Relaxed structures: ZnSnSb2

The amount of Ag in ZnSnSb2 was varied, by putting it in place of one Zn atom in cells of 40 and 16 atoms. In each cell the atoms and the lattice relaxed.

Ag substituting for Zn in ZnSnSb2 (I-42d), 10% Ag, relaxed in r2SCAN (VASP):
{"group": "I-4", "cell": {"a": 14.13, "c": 12.672}, "sites": [["Ag", "2a", 0, 0, 0], ["Sb", "8g", 0.0393, 0.1469, 0.1277], ["Sb", "8g", 0.0426, 0.6606, 0.3761], ["Sb", "8g", 0.0557, 0.6402, 0.874], ["Sb", "8g", 0.0602, 0.1549, 0.6257], ["Sb", "8g", 0.2391, 0.7471, 0.1228], ["Sn", "2b", 0, 0, 0.5], ["Sn", "2c", 0, 0.5, 0.25], ["Sn", "8g", 0.0982, 0.3009, 0.0022], ["Sn", "8g", 0.102, 0.8005, 0.7487], ["Zn", "2d", 0, 0.5, 0.75], ["Zn", "8g", 0.1003, 0.7983, 0.251], ["Zn", "8g", 0.1017, 0.2994, 0.5013]]}

Ag substituting for Zn in ZnSnSb2 (I-42d), 10% Ag, relaxed in PBEsol (VASP):
{"group": "I-4", "cell": {"a": 14.041, "c": 12.615}, "sites": [["Ag", "2a", 0, 0, 0], ["Sb", "8g", 0.0385, 0.1461, 0.1277], ["Sb", "8g", 0.0422, 0.6612, 0.3762], ["Sb", "8g", 0.0562, 0.6395, 0.874], ["Sb", "8g", 0.0609, 0.1554, 0.6255], ["Sb", "8g", 0.2382, 0.7472, 0.1229], ["Sn", "2b", 0, 0, 0.5], ["Sn", "2c", 0, 0.5, 0.25], ["Sn", "8g", 0.098, 0.3008, 0.0023], ["Sn", "8g", 0.102, 0.8004, 0.7485], ["Zn", "2d", 0, 0.5, 0.75], ["Zn", "8g", 0.1001, 0.7985, 0.2514], ["Zn", "8g", 0.1021, 0.2994, 0.5008]]}

Ag substituting for Zn in ZnSnSb2 (I-42d), 25% Ag, relaxed in r2SCAN (VASP):
16
Lattice="-3.1689 3.1477 -6.4132 3.1689 -3.1477 -6.4132 -6.3101 -6.2675 0" pbc="T T T"
Zn -6.283 -3.143 -9.628
Zn -0.027 -3.124 -9.628
Sb -4.723 -4.551 -8.004
Sb -1.587 -1.717 -8.004
Zn -3.155 -3.134 -6.395
Sn 0 0 -6.372
Sb -4.571 -7.848 -4.773
Sb -1.724 -4.721 -4.83
Sb -4.586 -1.547 -4.83
Sb -1.739 1.58 -4.773
Sn -6.29 -3.136 -3.193
Sn -0.02 -3.132 -3.193
Sb -4.684 -4.876 -1.647
Sb -1.626 -1.392 -1.647
Sn -3.155 -3.134 -0.023
Ag 0 0 -0.018

Ag substituting for Zn in ZnSnSb2 (I-42d), 25% Ag, relaxed in PBEsol (VASP):
16
Lattice="-3.1474 3.1282 -6.3831 3.1474 -3.1282 -6.3831 -6.2637 -6.2251 0" pbc="T T T"
Zn -6.231 -3.112 -9.582
Zn -0.033 -3.114 -9.582
Sb -4.69 -4.51 -7.968
Sb -1.573 -1.715 -7.968
Zn -3.132 -3.113 -6.372
Sn 0 0 -6.337
Sb -4.515 -7.794 -4.753
Sb -1.718 -4.683 -4.81
Sb -4.546 -1.542 -4.81
Sb -1.749 1.568 -4.753
Sn -6.247 -3.119 -3.177
Sn -0.016 -3.106 -3.177
Sb -4.654 -4.86 -1.635
Sb -1.61 -1.365 -1.635
Sn -3.132 -3.113 -0.025
Ag 0 0 -0.014

Ag substituting for Zn in ZnSnSb2 (I-42d), 25% Ag, relaxed in PBE (CP2K):
16
Lattice="-3.2218 3.2015 -6.5323 3.2218 -3.2015 -6.5323 -6.4033 -6.3625 0" pbc="T T T"
Zn -6.405 -3.214 -9.801
Zn 0.001 -3.149 -9.801
Sb -4.794 -4.621 -8.156
Sb -1.609 -1.742 -8.156
Zn -3.202 -3.181 -6.524
Sn 0 0 -6.491
Sb -4.651 -7.986 -4.868
Sb -1.768 -4.807 -4.917
Sb -4.636 -1.555 -4.917
Sb -1.752 1.623 -4.868
Sn -6.371 -3.168 -3.253
Sn -0.033 -3.194 -3.253
Sb -4.753 -4.946 -1.676
Sb -1.651 -1.417 -1.676
Sn -3.202 -3.181 -0.011
Ag 0 0 -0.019
